Hexagonal GdNi2Al3 from first principles

The starting structure is Materials Project mp-1212604.

Method
VASP relaxed the atoms and the lattice in PBE+U, with PBE PAW potentials (Al, Ni_pv, Gd), a 520 eV cutoff, Gaussian smearing of 0.1 eV, U = 6 eV on Gd f and 4×4×7 k-points along the computed cell's own vectors. The spins are collinear and spin–orbit coupling is left out, so no moment has an orbital part. An atom's moment is the part within a sphere round it, so the atoms' moments needn't add up to the cell's. In a test, a search of spin orders like the one below ended with antiparallel spins for three in four known antiferromagnets, and with parallel ones for seven in eight ferromagnets.

Computing times, on virtual CPUs of a shared Intel Xeon server
Method | k-points | Work | Runs | Total CPU time
PBE+U (VASP) | 4×4×7 | 1 cell of 18 atoms, relaxed | 6 | 13 h
A total includes any relaxation, mostly from another method's geometry, and further runs for band edges, spin states, other properties or references, whose cells and meshes can differ.

The PBE+U formation energy is against the pure elements, each relaxed by the same method, and has no fitted corrections. In a test on known compounds, such values lay typically 0.05 eV per atom from measured enthalpies, and over 0.18 in one case of ten. It doesn't show whether the crystal is stable against other compounds.

Results
Net spin moment of the 18-atom cell: PBE+U gives 7.24 μB
Formation energy: PBE+U gives −0.633 eV/atom
Volume: PBE+U gives 16.10 Å³ per atom

In PBE+U the state given has antiparallel spins that don't cancel, and no gap or one of under 0.1 eV. Its spins started with sizes of 7 μB on Gd. The crystal was first relaxed from a start with the spin of Gd opposed to those of the 3d metals, and two other patterns of signs were then tried at that geometry. The lower lay 4 meV per atom of Gd below the first state, so it was relaxed in its turn and is the one given. The first had parallel spins, with a net moment of 21.51 μB for this cell. So small a difference leaves the true order open. The relaxation kept the symmetry of the atoms and their starting spins. Any distortions of under 0.02 Å were then averaged out.

Structure
The crystal is hexagonal (P6/mmm). Its 18-atom cell in extended XYZ format, in Å:
18
Lattice="9.0628 0 0 -4.5314 7.8486 0 0 0 4.0752" pbc="T T T"
Al -2.266 3.924 0
Al 2.266 3.924 0
Al 4.531 0 0
Al -3.188 5.521 2.038
Al -1.344 2.328 2.038
Al 1.344 2.328 2.038
Al 3.188 5.521 2.038
Al 6.375 0 2.038
Al 2.688 0 2.038
Ni 2.472 1.427 0
Ni 2.06 6.421 0
Ni 6.591 1.427 0
Ni -2.06 6.421 0
Ni 4.531 4.994 0
Ni 0 2.854 0
Gd 4.531 2.616 2.038
Gd 0 5.232 2.038
Gd 0 0 0

Spin moments in μB, in the same order of atoms:
PBE+U: 0.00 0.00 0.00 0.00 0.00 0.00 0.00 0.00 0.00 −0.01 −0.02 −0.01 −0.02 −0.01 −0.02 6.93 −6.93 6.93